Relaxed structures: SnSi6C2Ge5

In SnSi6C2Ge5, one Si atom in 18 (site 5 of 6) was replaced by Ga or Pb. All runs used one cell of 42 atoms, in which the atoms and the lattice relaxed.

SnSi6C2Ge5 (R3m), relaxed in HSE06:
{"group": "R3m", "cell": {"a": 3.759, "c": 64.804}, "sites": [["C", "3a", 0, 0, 0.1775], ["C", "3a", 0, 0, 0.6052], ["Ge", "3a", 0, 0, 0.034], ["Ge", "3a", 0, 0, 0.3171], ["Ge", "3a", 0, 0, 0.4679], ["Ge", "3a", 0, 0, 0.751], ["Ge", "3a", 0, 0, 0.8956], ["Si", "3a", 0, 0, 0.1484], ["Si", "3a", 0, 0, 0.2803], ["Si", "3a", 0, 0, 0.4311], ["Si", "3a", 0, 0, 0.5758], ["Si", "3a", 0, 0, 0.7141], ["Si", "3a", 0, 0, 0.9971], ["Sn", "3a", 0, 0, 0.855]]}

Ga substituting for Si (site 5 of 6) in SnSi6C2Ge5 (R3m), 1 in 18, relaxed in r2SCAN:
42
Lattice="0.0001 -6.5064 0 -5.6347 -3.2531 0 1.8783 -1.0844 -21.699" pbc="T T T"
Ge -1.87 -7.596 -19.505
Ge -3.765 -4.343 -19.504
Ge 0 -4.327 -19.504
Si -3.744 -6.514 -18.621
Si 0 -6.492 -18.621
Si -1.891 -3.261 -18.621
Ge -3.742 -6.515 -16.247
Ge 0 -6.49 -16.247
Ge -1.892 -3.261 -16.247
Si -3.756 -8.675 -15.349
Si -1.878 -5.422 -15.349
Ga 0 -2.169 -15.312
Ge -3.756 -8.675 -12.958
Ge -1.878 -5.422 -12.958
Ge 0 -2.169 -12.924
Si -1.872 -7.594 -12.02
Si -3.763 -4.341 -12.02
Si 0 -4.33 -12.02
C -1.888 -7.585 -10.136
C -3.747 -4.332 -10.135
C 0 -4.349 -10.135
Sn -3.76 -6.505 -9.419
Sn 0 -6.51 -9.419
Sn -1.875 -3.251 -9.419
Ge -3.758 -6.505 -6.787
Ge 0 -6.509 -6.787
Ge -1.876 -3.252 -6.787
Si -3.757 -8.676 -5.906
Si -1.878 -5.421 -5.906
Si 0.001 -2.169 -5.901
C -3.757 -8.676 -4.004
C -1.878 -5.421 -4.004
C 0 -2.169 -4
Si -1.878 -7.591 -3.444
Si -3.757 -4.338 -3.438
Si 0 -4.338 -3.438
Ge -1.878 -7.591 -1.068
Ge -3.756 -4.337 -1.056
Ge 0 -4.338 -1.056
Si -3.752 -6.509 -0.194
Si -0.004 -6.509 -0.194
Si -1.878 -3.248 -0.194

Ga substituting for Si (site 5 of 6) in SnSi6C2Ge5 (R3m), 1 in 18, relaxed in PBEsol:
42
Lattice="0 -6.4863 0 -5.6173 -3.2432 0 1.8724 -1.081 -21.7046" pbc="T T T"
Ge -1.862 -7.573 -19.522
Ge -3.755 -4.33 -19.522
Ge 0 -4.312 -19.522
Si -3.73 -6.495 -18.624
Si 0 -6.47 -18.625
Si -1.887 -3.252 -18.625
Ge -3.733 -6.493 -16.253
Ge 0 -6.473 -16.253
Ge -1.884 -3.25 -16.253
Si -3.745 -8.648 -15.345
Si -1.872 -5.405 -15.345
Ga 0 -2.162 -15.306
Ge -3.745 -8.648 -12.957
Ge -1.872 -5.405 -12.957
Ge 0 -2.162 -12.922
Si -1.867 -7.57 -12.009
Si -3.75 -4.327 -12.008
Si 0 -4.318 -12.008
C -1.882 -7.562 -10.125
C -3.735 -4.318 -10.124
C 0 -4.336 -10.124
Sn -3.749 -6.484 -9.416
Sn 0 -6.491 -9.417
Sn -1.869 -3.241 -9.417
Ge -3.746 -6.485 -6.791
Ge -0.001 -6.489 -6.791
Ge -1.87 -3.241 -6.791
Si -3.746 -8.649 -5.897
Si -1.872 -5.404 -5.897
Si 0.001 -2.163 -5.891
C -3.746 -8.649 -3.997
C -1.873 -5.404 -3.997
C 0.001 -2.163 -3.993
Si -1.872 -7.567 -3.467
Si -3.745 -4.324 -3.461
Si 0 -4.324 -3.461
Ge -1.873 -7.567 -1.091
Ge -3.745 -4.324 -1.077
Ge 0 -4.325 -1.077
Si -3.74 -6.489 -0.202
Si -0.005 -6.489 -0.202
Si -1.872 -3.237 -0.202

Ga substituting for Si (site 5 of 6) in SnSi6C2Ge5 (R3m), 1 in 18, relaxed in HSE06:
42
Lattice="0 -6.4978 0 -5.6272 -3.2489 0 1.8758 -1.083 -21.7223" pbc="T T T"
Ge -1.866 -7.586 -19.534
Ge -3.761 -4.337 -19.534
Ge 0 -4.321 -19.534
Si -3.738 -6.506 -18.644
Si 0 -6.482 -18.645
Si -1.889 -3.257 -18.645
Ge -3.735 -6.507 -16.269
Ge 0 -6.479 -16.269
Ge -1.892 -3.258 -16.269
Si -3.751 -8.664 -15.354
Si -1.876 -5.415 -15.354
Ga 0 -2.166 -15.313
Ge -3.751 -8.664 -12.961
Ge -1.876 -5.415 -12.961
Ge 0 -2.166 -12.92
Si -1.871 -7.584 -12.015
Si -3.756 -4.335 -12.015
Si 0 -4.326 -12.015
C -1.886 -7.575 -10.131
C -3.741 -4.326 -10.131
C 0 -4.344 -10.131
Sn -3.755 -6.496 -9.429
Sn 0 -6.502 -9.429
Sn -1.872 -3.247 -9.429
Ge -3.753 -6.497 -6.799
Ge 0 -6.5 -6.799
Ge -1.874 -3.247 -6.799
Si -3.752 -8.664 -5.912
Si -1.876 -5.414 -5.912
Si 0.001 -2.166 -5.907
C -3.752 -8.664 -4.013
C -1.876 -5.414 -4.013
C 0 -2.166 -4.009
Si -1.876 -7.581 -3.462
Si -3.752 -4.332 -3.456
Si 0 -4.332 -3.456
Ge -1.876 -7.581 -1.082
Ge -3.751 -4.332 -1.07
Ge 0 -4.332 -1.07
Si -3.747 -6.5 -0.202
Si -0.004 -6.501 -0.202
Si -1.876 -3.244 -0.202

Pb substituting for Si (site 5 of 6) in SnSi6C2Ge5 (R3m), 1 in 18, relaxed in r2SCAN:
42
Lattice="0 -6.5603 0 -5.6814 -3.2801 0 1.8937 -1.0934 -21.7387" pbc="T T T"
Ge -1.881 -7.661 -19.575
Ge -3.8 -4.381 -19.575
Ge 0 -4.359 -19.575
Si -3.766 -6.573 -18.719
Si 0 -6.536 -18.72
Si -1.915 -3.292 -18.72
Ge -3.613 -6.661 -16.346
Ge 0 -6.359 -16.347
Ge -2.068 -3.381 -16.347
Si -3.788 -8.747 -15.358
Si -1.894 -5.467 -15.358
Pb 0 -2.187 -15.357
Ge -3.788 -8.747 -12.947
Ge -1.894 -5.467 -12.947
Ge 0 -2.187 -12.753
Si -1.913 -7.643 -12.006
Si -3.769 -4.363 -12.006
Si 0 -4.395 -12.006
C -1.914 -7.642 -10.12
C -3.768 -4.362 -10.119
C 0 -4.397 -10.119
Sn -3.793 -6.557 -9.403
Sn 0 -6.567 -9.403
Sn -1.888 -3.277 -9.403
Ge -3.791 -6.559 -6.772
Ge -0.001 -6.565 -6.772
Ge -1.89 -3.277 -6.772
Si -3.789 -8.748 -5.91
Si -1.894 -5.466 -5.91
Si 0.001 -2.187 -5.901
C -3.788 -8.747 -4.009
C -1.894 -5.467 -4.009
C 0 -2.187 -4.002
Si -1.894 -7.654 -3.471
Si -3.788 -4.374 -3.459
Si 0 -4.373 -3.459
Ge -1.894 -7.653 -1.095
Ge -3.787 -4.373 -1.07
Ge 0 -4.374 -1.07
Si -3.779 -6.565 -0.23
Si -0.009 -6.566 -0.23
Si -1.894 -3.269 -0.23

Pb substituting for Si (site 5 of 6) in SnSi6C2Ge5 (R3m), 1 in 18, relaxed in PBEsol:
42
Lattice="-0.0001 -6.5393 0 -5.6632 -3.2697 0 1.8877 -1.0899 -21.7372" pbc="T T T"
Ge -1.874 -7.637 -19.589
Ge -3.789 -4.368 -19.589
Ge 0 -4.344 -19.589
Si -3.754 -6.552 -18.723
Si 0 -6.514 -18.724
Si -1.91 -3.282 -18.724
Ge -3.595 -6.644 -16.353
Ge 0 -6.331 -16.353
Ge -2.069 -3.374 -16.353
Pb 0 -2.18 -15.353
Si -3.776 -8.719 -15.336
Si -1.888 -5.449 -15.336
Ge -3.776 -8.719 -12.933
Ge -1.888 -5.449 -12.933
Ge 0 -2.18 -12.748
Si -1.907 -7.618 -11.986
Si 0 -4.382 -11.986
Si -3.756 -4.348 -11.986
C -1.907 -7.618 -10.103
C 0 -4.382 -10.102
C -3.756 -4.348 -10.102
Sn -3.782 -6.536 -9.395
Sn 0 -6.547 -9.395
Sn -1.881 -3.265 -9.395
Ge -3.779 -6.538 -6.77
Ge -0.001 -6.545 -6.77
Ge -1.884 -3.266 -6.77
Si -3.777 -8.72 -5.9
Si -1.888 -5.448 -5.9
Si 0.001 -2.181 -5.89
C -3.776 -8.72 -4.001
C -1.888 -5.448 -4.001
C 0.001 -2.18 -3.993
Si -1.888 -7.629 -3.496
Si -3.776 -4.36 -3.482
Si 0 -4.359 -3.482
Ge -1.888 -7.629 -1.12
Ge -3.775 -4.359 -1.091
Ge 0 -4.36 -1.091
Si -3.766 -6.545 -0.244
Si -0.011 -6.546 -0.244
Si -1.887 -3.257 -0.244

Pb substituting for Si (site 5 of 6) in SnSi6C2Ge5 (R3m), 1 in 18, relaxed in HSE06:
42
Lattice="0 -6.5509 0 -5.6733 -3.2755 0 1.8911 -1.0918 -21.7446" pbc="T T T"
Ge -1.879 -7.65 -19.579
Ge -3.795 -4.375 -19.579
Ge 0 -4.353 -19.579
Si -3.761 -6.563 -18.719
Si 0 -6.527 -18.719
Si -1.912 -3.288 -18.719
Ge -3.612 -6.649 -16.343
Ge 0 -6.354 -16.343
Ge -2.061 -3.374 -16.343
Si -3.782 -8.735 -15.357
Si -1.891 -5.459 -15.357
Pb 0 -2.184 -15.357
Ge -3.782 -8.735 -12.944
Ge -1.891 -5.459 -12.944
Ge 0 -2.184 -12.755
Si -1.91 -7.632 -12.002
Si -3.764 -4.357 -12.002
Si 0 -4.389 -12.002
C -1.91 -7.632 -10.115
C -3.763 -4.356 -10.114
C 0 -4.389 -10.114
Sn 0 -6.558 -9.416
Sn -3.788 -6.548 -9.416
Sn -1.885 -3.272 -9.416
Ge -0.001 -6.556 -6.784
Ge -3.785 -6.549 -6.784
Ge -1.887 -3.273 -6.784
Si -3.783 -8.735 -5.915
Si -1.891 -5.458 -5.915
Si 0.001 -2.184 -5.906
C -3.782 -8.735 -4.016
C -1.891 -5.459 -4.016
C 0 -2.184 -4.009
Si -1.891 -7.643 -3.478
Si -3.782 -4.368 -3.466
Si 0 -4.367 -3.466
Ge -1.892 -7.642 -1.1
Ge -3.782 -4.367 -1.075
Ge 0 -4.368 -1.075
Si -3.773 -6.556 -0.229
Si -0.009 -6.556 -0.229
Si -1.891 -3.265 -0.229
